Crystal record: SrFeBi2O6 (R3)

The starting structure is a calculated one from the Alexandria database (agm004953933).

Method
We optimised the atoms and lattice with plane-wave r2SCAN in VASP, keeping the symmetry. We then ran the hybrid HSE06 (VASP) on the result. For comparison we relaxed it with PBEsol (VASP).

Computing times, on virtual CPUs of a shared Intel Xeon server
Method | k-points | One run
r2SCAN (VASP) | 6×6×6 | not given
r2SCAN (GPAW) | 6×6×6 | 5.2 min on 8 CPUs
PBEsol (VASP) | 6×6×6 | not given
MS1 (VASP) | 6×6×6 | not given
B1WC (VASP) | 3×3×3 | not given
HSE06 (VASP) | 3×3×3 | not given
PBEsol+DMFT (w2dynamics) | 8×8×8 | not given
One run is the wall time to compute the 10-atom cell from scratch, at fixed geometry with those k-points, plus any analysis of its bands, orbitals and charges, which differs between methods. DMFT's k-points and times are for primitive cells, which can have fewer atoms, and one run covers its bands and all the iterations of its loop.

A machine-learned potential finds that this structure, once disturbed, distorts and gains at least 13 meV per atom. Spin-orbit coupling is left out of the properties listed below, though the crystal holds Bi. The spins were started parallel, and another order may lie lower.

Properties
Property | Method and value
Band gap (eV) | r2SCAN gives 0.00, HSE06 gives 0.43, PBEsol gives 0.00
Formation energy (eV/atom) | r2SCAN gives −1.646, PBEsol gives −1.513
Spin moment per atom (μB) | r2SCAN gives 0.40, HSE06 gives 0.40, PBEsol gives 0.40
Volume per atom (Å³) | r2SCAN gives 14.65, PBEsol gives 14.49

It has no band gap in r2SCAN. Dynamical mean-field theory (PBEsol+DMFT in w2dynamics; U = 7.2 eV and J = 0.82 eV on Fe d; a static U of 8 eV on O p) describes the paramagnet at 600 K. Such results depend on U and J, and some true Mott insulators stay metals. The paramagnet is a metal whose carriers scatter off the localised d electrons of Fe, so no mass enhancement is given. It has unscreened d moments of up to 4.7 μB.

Stability
At 0 K, the machine-learned potential PET-OMat-S finds it unstable, with imaginary vibration in a supercell of 80 atoms (down to 224i cm⁻¹).

Structure
The crystal is trigonal (R3). Its primitive cell in POSCAR format:
SrFeBi2O6
1.0
-5.0711 2.8882 1.6675
-5.0711 0 -3.335
-5.0711 -2.8882 1.6675
O Fe Sr Bi
6 1 1 2
Direct
0.2106 0.5916 0.823
0.5916 0.823 0.2106
0.823 0.2106 0.5916
0.4222 0.0992 0.634
0.0992 0.634 0.4222
0.634 0.4222 0.0992
0.4829 0.4829 0.4829
0.0015 0.0015 0.0015
0.7816 0.7816 0.7816
0.2719 0.2719 0.2719